Relaxed structures: Ti

One point defect at a time was put into pure Ti: Ti vacancy; Ti interstitial; C interstitial. The perfect cell has 36 atoms. Its lattice was held, and the atoms relaxed.

A neutral Ti interstitial in Ti (P63/mmc), 36-atom cell, relaxed in PBE:
{"group": "P-3m1", "cell": {"a": 8.818, "c": 9.3}, "sites": [["Ti", "1a", 0, 0, 0], ["Ti", "6i", 0.1088, 0.5544, 0.3649], ["Ti", "6i", 0.1129, 0.2257, 0.3726], ["Ti", "6i", 0.1168, 0.5584, 0.8686], ["Ti", "6i", 0.1288, 0.2576, 0.8464], ["Ti", "6i", 0.219, 0.438, 0.1125], ["Ti", "6i", 0.2267, 0.4534, 0.6081]]}
